Relaxed structures: BAs

In BAs, one B atom in 27 was replaced by Cr or Mn. All runs used one cell of 54 atoms, in which the atoms and the lattice relaxed.

Cr substituting for B in BAs (F-43m), 1 in 27, spin-polarized, relaxed in r2SCAN:
{"group": "F-43m", "cell": {"a": 14.46}, "sites": [["As", "4d", 0.25, 0.25, 0.75], ["As", "16e", 0.0833, 0.0833, 0.4167], ["As", "16e", 0.0918, 0.0918, 0.0918], ["As", "24g", 0.0829, 0.25, 0.25], ["As", "48h", 0.0832, 0.0832, 0.75], ["B", "16e", 0.1665, 0.1665, 0.6665], ["B", "16e", 0.1666, 0.1666, 0.3334], ["B", "24f", 0, 0, 0.3334], ["B", "48h", 0.0001, 0.1683, 0.1683], ["Cr", "4a", 0, 0, 0]]}

Cr substituting for B in BAs (F-43m), 1 in 27, spin-polarized, relaxed in PBEsol:
{"group": "F-43m", "cell": {"a": 14.402}, "sites": [["As", "4d", 0.25, 0.25, 0.75], ["As", "16e", 0.0833, 0.0833, 0.4167], ["As", "16e", 0.0915, 0.0915, 0.0915], ["As", "24g", 0.083, 0.25, 0.25], ["As", "48h", 0.0832, 0.0832, 0.75], ["B", "16e", 0.1665, 0.1665, 0.6665], ["B", "16e", 0.1666, 0.1666, 0.3334], ["B", "24f", 0, 0, 0.3334], ["B", "48h", 0.0002, 0.1683, 0.8317], ["Cr", "4a", 0, 0, 0]]}

Cr substituting for B in BAs (F-43m), 1 in 27, spin-polarized, relaxed in r2SCAN+rVV10:
{"group": "F-43m", "cell": {"a": 14.43}, "sites": [["As", "4d", 0.25, 0.25, 0.75], ["As", "16e", 0.0833, 0.0833, 0.4167], ["As", "16e", 0.0918, 0.0918, 0.0918], ["As", "24g", 0.0829, 0.25, 0.25], ["As", "48h", 0.0832, 0.0832, 0.75], ["B", "16e", 0.1665, 0.1665, 0.6665], ["B", "16e", 0.1666, 0.1666, 0.3334], ["B", "24f", 0, 0, 0.3334], ["B", "48h", 0, 0.1683, 0.1683], ["Cr", "4a", 0, 0, 0]]}

Mn substituting for B in BAs (F-43m), 1 in 27, spin-polarized, relaxed in r2SCAN:
{"group": "F-43m", "cell": {"a": 14.459}, "sites": [["As", "4d", 0.25, 0.25, 0.75], ["As", "16e", 0.0833, 0.0833, 0.4167], ["As", "16e", 0.0917, 0.0917, 0.0917], ["As", "24g", 0.0829, 0.25, 0.25], ["As", "48h", 0.0832, 0.0832, 0.75], ["B", "16e", 0.1665, 0.1665, 0.6665], ["B", "16e", 0.1666, 0.1666, 0.3334], ["B", "24f", 0, 0, 0.3334], ["B", "48h", 0.0002, 0.1683, 0.1683], ["Mn", "4a", 0, 0, 0]]}

Mn substituting for B in BAs (F-43m), 1 in 27, spin-polarized, relaxed in PBEsol:
{"group": "F-43m", "cell": {"a": 14.398}, "sites": [["As", "4d", 0.25, 0.25, 0.75], ["As", "16e", 0.0833, 0.0833, 0.4167], ["As", "16e", 0.0912, 0.0912, 0.0912], ["As", "24g", 0.0831, 0.25, 0.25], ["As", "48h", 0.0832, 0.0832, 0.75], ["B", "16e", 0.1665, 0.1665, 0.6665], ["B", "16e", 0.1666, 0.1666, 0.3334], ["B", "24f", 0, 0, 0.3334], ["B", "48h", 0.0001, 0.1682, 0.8318], ["Mn", "4a", 0, 0, 0]]}

Mn substituting for B in BAs (F-43m), 1 in 27, spin-polarized, relaxed in r2SCAN+rVV10:
{"group": "F-43m", "cell": {"a": 14.429}, "sites": [["As", "4d", 0.25, 0.25, 0.75], ["As", "16e", 0.0833, 0.0833, 0.4167], ["As", "16e", 0.0917, 0.0917, 0.0917], ["As", "24g", 0.0829, 0.25, 0.25], ["As", "48h", 0.0832, 0.0832, 0.75], ["B", "16e", 0.1665, 0.1665, 0.6665], ["B", "16e", 0.1666, 0.1666, 0.3334], ["B", "24f", 0, 0, 0.3334], ["B", "48h", 0.0002, 0.1683, 0.1683], ["Mn", "4a", 0, 0, 0]]}
